Crystal record: SrLi2Si2 (I4/mmm)

This crystal was derived from SrAg2Si2 (I4/mmm) by replacing Ag by Li.

Method
The geometry is from r2SCAN (VASP, 520 eV cutoff) under symmetry constraints. Values from PBE (VASP) and the machine-learned potential PET-OMat-S follow a separate relaxation.

Computing times, on virtual CPUs of a shared server
Method | k-points | One run
r2SCAN (VASP) | 9×9×9 | 2.6 min on 1 CPU
PBE (VASP) | 9×9×9 | 92 s on 1 CPU
r2SCAN+D4 (VASP) | 9×9×9 | 6.6 min on 1 CPU
PET-OMat-S | n/a | under 1 s on 1 CPU
One run is the wall time to compute the 5-atom cell from scratch, at fixed geometry with those k-points, plus any analysis of its bands, orbitals and charges, which differs between methods.

The density of states is a broadened average over interpolated bands, and can be 20% or more from the value at the Fermi level itself.

Structure
data_SrLi2Si2
_symmetry_space_group_name_H-M 'I4/mmm'
_symmetry_Int_Tables_number 139
_cell_length_a 4.355
_cell_length_b 4.355
_cell_length_c 11.266
_cell_angle_alpha 90
_cell_angle_beta 90
_cell_angle_gamma 90
loop_
_atom_site_label
_atom_site_fract_x
_atom_site_fract_y
_atom_site_fract_z
Si1 0 0 0.3988
Sr1 0 0 0
Li1 0 0.5 0.25

Stability
At 0 K, PBE finds no imaginary vibration at the zone centre.

Properties
Property | r2SCAN | PBE | PET-OMat-S
Formation energy (eV/atom) | −0.363 | −0.316 | −0.311
Volume per atom (Å³) | 21.37 | 21.22 | 21.35
Bulk modulus (GPa) | n/a | n/a | 34
Density of states at E_F (states/eV per atom) | 0.34 | 0.39 | n/a
Shear modulus (GPa) | n/a | n/a | 30
Debye temperature from elasticity (K) | n/a | n/a | 412
Highest phonon at Γ (cm⁻¹) | n/a | 424 | 431

It has no band gap in r2SCAN, and the states at the Fermi level are mainly Si p.